ReMo3S2Te6 (Imm2)

This crystal was modelled from WMo3S2Te6 (Imm2; itself made from MoTe2 by substitution) by replacing W by Re.

Structure relaxed by r2SCAN+rVV10 in the program VASP.

Computing times, on virtual CPUs of a shared Intel Xeon server
Method | k-points | One run
r2SCAN+rVV10 (VASP) | 9×9×9 | 3.8 min on 16 CPUs
r2SCAN (VASP) | 9×9×9 | 8.3 min on 8 CPUs
One run is the wall time to compute the 12-atom cell from scratch, at fixed geometry with those k-points, plus any analysis of its bands, orbitals and charges, which differs between methods.

A machine-learned potential finds that this structure, once disturbed, distorts and gains at least 7 meV per atom. The formation energy's elemental references include the S8 molecule. The density of states is a broadened average over interpolated bands, and can be 20% or more from the value at the Fermi level itself.

data_ReMo3S2Te6
_symmetry_space_group_name_H-M 'Imm2'
_symmetry_Int_Tables_number 44
_cell_length_a 3.384
_cell_length_b 28.226
_cell_length_c 5.976
_cell_angle_alpha 90
_cell_angle_beta 90
_cell_angle_gamma 90
loop_
_atom_site_label
_atom_site_fract_x
_atom_site_fract_y
_atom_site_fract_z
S1 0 0.3003 0.3059
Mo1 0 0.5 0.314
Mo2 0 0.2499 0.6361
Te1 0 0.0724 0.6999
Te2 0 0.1827 0.3028
Te3 0 0.4419 0.6904
Re1 0 0 0.4157

Formation energy (eV/atom): r2SCAN+rVV10 gives −0.356
Volume per atom (Å³): r2SCAN+rVV10 gives 23.78
Density of states within 0.4 eV of E_F (states/eV per atom): r2SCAN+rVV10 gives 0.18

It has no band gap in r2SCAN+rVV10, and the states at the Fermi level are mainly Mo d and Re d.